BeCdZn2Se4 (R3m)

BeCdZn2Se4 was modelled from MgCdZn2Te4 (R3m; itself made from ZnTe by substitution) by replacing Mg by Be, then replacing Te by Se.

r2SCAN: meta-GGA DFT (our DFT code), gave the structure
HSE06: hybrid DFT (VASP), at the r2SCAN geometry
PBEsol: plane-wave DFT (our DFT code), relaxed for itself
PBEsol+U: plane-wave DFT (VASP; U = 7.5 eV on Zn d), relaxed for itself

Computing times, on virtual CPUs of a shared AMD EPYC server
Method | k-points | One run
r2SCAN (our DFT code) | 7×7×7 | 1.7 min on 1 CPU
PBEsol (our DFT code) | 7×7×7 | 66 s on 1 CPU
PBEsol+U (VASP) | 7×7×7 | not given
r2SCAN+D3(BJ)-ATM (our DFT code) | 7×7×7 | 54 s on 1 CPU
MGGAC (VASP) | 7×7×7 | not given
revM06 (VASP) | 4×4×4 | not given
HSE06 (VASP) | 4×4×4 | not given
One run is the wall time to compute the 8-atom cell from scratch, at fixed geometry with those k-points, plus any analysis of its bands, orbitals and charges, which differs between methods.

The crystal is trigonal, R3m (No. 160, hexagonal axes), with a = 3.986 Å, c = 39.710 Å. Its sites are Be 3a (0, 0, 0.8743); Zn 3a (0, 0, 0.1308), 3a (0, 0, 0.6190); Cd 3a (0, 0, 0.3732); Se 3a (0, 0, 0.0696), 3a (0, 0, 0.8185), 3a (0, 0, 0.5574), 3a (0, 0, 0.3072). Be has 4 Se at 2.21 to 2.39 Å; Zn has 4 Se at 2.43 to 2.45 Å; Cd has 4 Se at 2.59 to 2.62 Å.

Property | r2SCAN | HSE06 | PBEsol | PBEsol+U
Band gap (eV) | 1.61 | 2.12 | 1.03 | 1.17
Formation energy (eV/atom) | −0.786 | n/a | −0.618 | n/a
Volume per atom (Å³) | 22.76 | n/a | 22.31 | 21.97
Mean static permittivity | 9.5 | n/a | n/a | n/a
Bulk modulus (GPa) | n/a | n/a | 63 | n/a
Harmonic-mean electron mass (m_e) | 0.144 | n/a | 0.109 | 0.125
Harmonic-mean hole mass (m_e) | 0.40 | n/a | 0.32 | 0.37

In r2SCAN the gap is direct; the valence edge is mainly Se p; the conduction edge is mainly Zn s and Se s. revM06 typically makes a semiconductor's gap 1.3 eV too wide. The hybrid revM06 in the program VASP disagrees on the band gap, giving 3.69 eV.

At 0 K, r2SCAN finds no imaginary vibration at the zone centre.